Relaxed structures: HfNbTi2Si4

Hydrostatic pressure was applied to HfNbTi2Si4. The atoms and the lattice relaxed at each pressure.

HfNbTi2Si4 (Pmm2), at 3 GPa, relaxed in PBE (VASP):
{"group": "Pmm2", "cell": {"a": 3.645, "b": 7.569, "c": 4.463}, "sites": [["Hf", "1a", 0, 0, 0.0461], ["Nb", "1b", 0, 0.5, 0.049], ["Si", "2g", 0, 0.254, 0.55], ["Si", "2h", 0.5, 0.255, 0.0569], ["Ti", "1c", 0.5, 0, 0.5464], ["Ti", "1d", 0.5, 0.5, 0.5506]]}

HfNbTi2Si4 (started in Pmm2), at 6 GPa, relaxed in PBE (VASP):
{"group": "Pmmm", "cell": {"a": 3.624, "b": 4.408, "c": 7.549}, "sites": [["Hf", "1e", 0, 0.5, 0], ["Nb", "1g", 0, 0.5, 0.5], ["Si", "2q", 0, 0, 0.254], ["Si", "2t", 0.5, 0.5, 0.2548], ["Ti", "1b", 0.5, 0, 0], ["Ti", "1d", 0.5, 0, 0.5]]}

HfNbTi2Si4 (Pmm2), at 12 GPa, relaxed in PBE (VASP):
{"group": "Pmm2", "cell": {"a": 3.588, "b": 7.525, "c": 4.302}, "sites": [["Hf", "1a", 0, 0, 0.0506], ["Nb", "1b", 0, 0.5, 0.0506], ["Si", "2g", 0, 0.2539, 0.5507], ["Si", "2h", 0.5, 0.2543, 0.051], ["Ti", "1c", 0.5, 0, 0.5506], ["Ti", "1d", 0.5, 0.5, 0.5507]]}
